Crystal record: TaFeCoSi (F-43m)

This crystal was derived from CrFeCoGe (F-43m) by replacing Ge by Si, then replacing Cr by Nb, then replacing Nb by Ta.

Our DFT code relaxed the cell in r2SCAN, with our DFT code's soft PAW datasets, plane waves to 500 eV, Gaussian smearing of 0.1 eV. That geometry also served for PBEsol+SOC (VASP). A copy was also relaxed with the hybrid HSE06 (our DFT code) and PBEsol (our DFT code).

Computing times, on virtual CPUs of a shared AMD EPYC server
Method | k-points | One run
r2SCAN (our DFT code) | 12×12×12 | 51 s on 1 CPU
PBEsol (our DFT code) | 12×12×12 | 37 s on 1 CPU
PBEsol+SOC (VASP) | 12×12×12 | not given
r2SCAN+rVV10 (our DFT code) | 12×12×12 | 34 s on 1 CPU
HSE06 (our DFT code) | 10×10×10 | 48 s on 8 CPUs
RPA@PBEsol (VASP) | n/a | not given
PBEsol+DMFT (w2dynamics) | 18×18×18 | not given
One run is the wall time to compute the 4-atom cell from scratch, at fixed geometry with those k-points, plus any analysis of its bands, orbitals and charges, which differs between methods. The RPA's time for a cell covers about twenty starts of its program, on the primitive cell and several k-meshes, which count as one run. DMFT's k-points and times are for primitive cells, which can have fewer atoms, and one run covers its bands and all the iterations of its loop.

r2SCAN tends to overstate a metal's moments. HSE06 tends to make a metal's bands too wide and its moments too large, so a GGA is often nearer to measurement. The density of states is a broadened average over interpolated bands, and can be 20% or more from the value at the Fermi level itself. Bulk TaFeCoSi was computed with parallel spins. At its relaxed geometry under PBEsol, one antiparallel start ends about 75 meV per magnetic atom higher, and no other order was tried.

The crystal is cubic, F-43m (No. 216), with a = 5.828 Å. Its sites are Ta 4a (0, 0, 0); Fe 4c (1/4, 1/4, 1/4); Co 4d (1/4, 1/4, 3/4); Si 4b (0, 0, 1/2).

At 0 K, r2SCAN finds no imaginary vibration at the zone centre. The RPA's numerical error is about 5 meV per atom in a crystal with a clear gap and 15 in one without (40 in a magnetic metal), or at times three times that, so it doesn't resolve smaller differences. Its formation energies count from magnetic elements whose own energies can be 0.1 to 0.2 eV per atom off. In RPA@PBEsol (VASP), at the r2SCAN geometry and so with some strain energy, this crystal's formation energy from the elements is −0.334 eV/atom.

Property | Method and value
Formation energy (eV/atom) | r2SCAN gives −0.372, HSE06 gives −0.312, PBEsol gives −0.476
Spin moment per atom (μB) | r2SCAN gives 0.50, HSE06 gives 0.50, PBEsol gives 0.50, PBEsol+SOC gives 0.50
Volume per atom (Å³) | r2SCAN gives 12.37, HSE06 gives 12.39, PBEsol gives 12.22
Bulk modulus (GPa) | HSE06 gives 235, PBEsol gives 252
Density of states at E_F (states/eV per atom) | r2SCAN gives 0.20, HSE06 gives 0.09, PBEsol gives 0.27, PBEsol+SOC gives 0.28
Shear modulus (GPa) | HSE06 gives 109, PBEsol gives 85
Debye temperature from elasticity (K) | HSE06 gives 455, PBEsol gives 404

It has no band gap in r2SCAN, and the states at the Fermi level are mainly Fe d, Ta d and Co d. It has none in HSE06 either. Dynamical mean-field theory (PBEsol+DMFT in w2dynamics; U = 7.3 eV and J = 0.88 eV on Co d; U = 6.6 eV and J = 0.82 eV on Fe d) describes the paramagnet at 600 K. Such results depend on U and J. The paramagnet is a metal whose quasiparticles are damped, so its mass enhancement is rough. It has a mass enhancement of 2.2 and unscreened d moments of up to 0.7 μB.